Relaxed structures: V3Si

Biaxial strain was applied to V3Si in the (001) plane. Positive strain is tensile. The atoms and the rest of the lattice relaxed, so that the only stress is the imposed one.

V3Si (Pm-3n), -2% biaxial strain in the (001) plane, relaxed in PBE (VASP):
{"group": "P4_2/mmc", "cell": {"a": 4.608, "c": 4.804}, "sites": [["Si", "2c", 0, 0.5, 0], ["V", "2e", 0, 0, 0.25], ["V", "4k", 0.2421, 0.5, 0.5]]}

V3Si (Pm-3n), -1% biaxial strain in the (001) plane, relaxed in PBE (VASP):
{"group": "P4_2/mmc", "cell": {"a": 4.655, "c": 4.763}, "sites": [["Si", "2c", 0, 0.5, 0], ["V", "2e", 0, 0, 0.25], ["V", "4k", 0.2444, 0.5, 0.5]]}

V3Si (Pm-3n), +1% biaxial strain in the (001) plane, relaxed in PBE (VASP):
{"group": "P4_2/mmc", "cell": {"a": 4.749, "c": 4.651}, "sites": [["Si", "2c", 0, 0.5, 0], ["V", "2e", 0, 0, 0.25], ["V", "4k", 0.2546, 0.5, 0.5]]}

V3Si (Pm-3n), +2% biaxial strain in the (001) plane, relaxed in PBE (VASP):
{"group": "P4_2/mmc", "cell": {"a": 4.797, "c": 4.615}, "sites": [["Si", "2c", 0, 0.5, 0], ["V", "2e", 0, 0, 0.25], ["V", "4k", 0.2566, 0.5, 0.5]]}

V3Si (Pm-3n), +2% biaxial strain in the (001) plane, other dimensions held, relaxed in PBE (VASP):
{"group": "P4_2/mmc", "cell": {"a": 4.797, "c": 4.702}, "sites": [["Si", "2c", 0, 0.5, 0], ["V", "2e", 0, 0, 0.25], ["V", "4k", 0.2545, 0.5, 0.5]]}
